Relaxed structures: Cu2AlGaS4

In Cu2AlGaS4, a fraction x of the Al atoms was replaced by B. Every composition used one cell of 16 atoms with 2 of these sites, and the atoms and the lattice relaxed.

Cu2AlGaS4 (C2), relaxed in HSE06 (VASP):
{"group": "C2", "cell": {"a": 7.568, "b": 10.491, "c": 5.353, "beta": 134.98}, "sites": [["Al", "2b", 0, 0.75, 0.5], ["Cu", "2a", 0, 0, 0], ["Cu", "2b", 0, 0.2499, 0.5], ["Ga", "2a", 0, 0.5, 0], ["S", "4c", 0.2413, 0.6261, 0.9892], ["S", "4c", 0.2479, 0.874, 0.5066]]}

Cu2AlGaS4 (started in C2), relaxed in PBEsol (GPAW) (doubtful: it relaxed to a cell whose proportions differ from the given one's by over 8%):
{"group": "I-4", "cell": {"a": 5.291, "c": 10.508}, "sites": [["Al", "2c", 0, 0.5, 0.25], ["Cu", "2a", 0, 0, 0], ["Cu", "2d", 0, 0.5, 0.75], ["Ga", "2b", 0, 0, 0.5], ["S", "8g", 0.2469, 0.7519, 0.1265]]}

Cu2AlGaS4 (C2), relaxed in r2SCAN (VASP):
{"group": "C2", "cell": {"a": 7.503, "b": 10.485, "c": 5.307, "beta": 134.97}, "sites": [["Al", "2b", 0, 0.2497, 0.5], ["Cu", "2a", 0, 0.0005, 0], ["Cu", "2b", 0, 0.7505, 0.5], ["Ga", "2a", 0, 0.4998, 0], ["S", "4c", 0.2462, 0.3738, 0.9936], ["S", "4c", 0.2481, 0.126, 0.5018]]}

Cu4AlGa2BS8 (C2), relaxed in PBEsol (GPAW) (doubtful: it relaxed to a cell whose proportions differ from the given one's by over 8%):
{"group": "C2", "cell": {"a": 7.352, "b": 10.2, "c": 7.353, "beta": 90.11}, "sites": [["Al", "2a", 0, 0.4976, 0], ["B", "2b", 0, 0.0028, 0.5], ["Cu", "2a", 0, 0.004, 0], ["Cu", "2b", 0, 0.4938, 0.5], ["Cu", "4c", 0.243, 0.2508, 0.2611], ["Ga", "4c", 0.2469, 0.7501, 0.2629], ["S", "4c", 0.0016, 0.1131, 0.2804], ["S", "4c", 0.0067, 0.622, 0.7491], ["S", "4c", 0.2208, 0.8938, 0.5049], ["S", "4c", 0.2493, 0.371, 0.0017]]}

Cu4AlGa2BS8 (C2), relaxed in r2SCAN (VASP):
{"group": "C2", "cell": {"a": 7.385, "b": 10.165, "c": 7.394, "beta": 90.11}, "sites": [["Al", "2a", 0, 0.4977, 0], ["B", "2b", 0, 0.0028, 0.5], ["Cu", "2a", 0, 0.004, 0], ["Cu", "2b", 0, 0.4943, 0.5], ["Cu", "4c", 0.244, 0.2508, 0.2589], ["Ga", "4c", 0.2464, 0.7503, 0.2634], ["S", "4c", 0.001, 0.1144, 0.7186], ["S", "4c", 0.0032, 0.6221, 0.7512], ["S", "4c", 0.2201, 0.8924, 0.503], ["S", "4c", 0.2469, 0.3706, 0.9976]]}

Cu2GaBS4 (C2), relaxed in HSE06 (VASP):
{"group": "C2", "cell": {"a": 7.337, "b": 9.816, "c": 5.188, "beta": 134.99}, "sites": [["B", "2b", 0, 0.75, 0.5], ["Cu", "2a", 0, 0, 0], ["Cu", "2b", 0, 0.25, 0.5], ["Ga", "2a", 0, 0.5, 0], ["S", "4c", 0.2166, 0.6375, 0.9341], ["S", "4c", 0.2175, 0.8625, 0.5008]]}

Cu2GaBS4 (started in C2), relaxed in PBEsol (GPAW) (doubtful: it relaxed to a cell whose proportions differ from the given one's by over 8%):
{"group": "I-4", "cell": {"a": 5.11, "c": 9.881}, "sites": [["B", "2c", 0, 0.5, 0.25], ["Cu", "2a", 0, 0, 0], ["Cu", "2d", 0, 0.5, 0.75], ["Ga", "2b", 0, 0, 0.5], ["S", "8g", 0.2161, 0.7255, 0.1386]]}

Cu2GaBS4 (C2), relaxed in r2SCAN (VASP):
{"group": "C2", "cell": {"a": 7.269, "b": 9.844, "c": 5.139, "beta": 134.99}, "sites": [["B", "2b", 0, 0.2501, 0.5], ["Cu", "2a", 0, 0.9999, 0], ["Cu", "2b", 0, 0.7499, 0.5], ["Ga", "2a", 0, 0.5001, 0], ["S", "4c", 0.2181, 0.1374, 0.9402], ["S", "4c", 0.222, 0.3627, 0.5037]]}
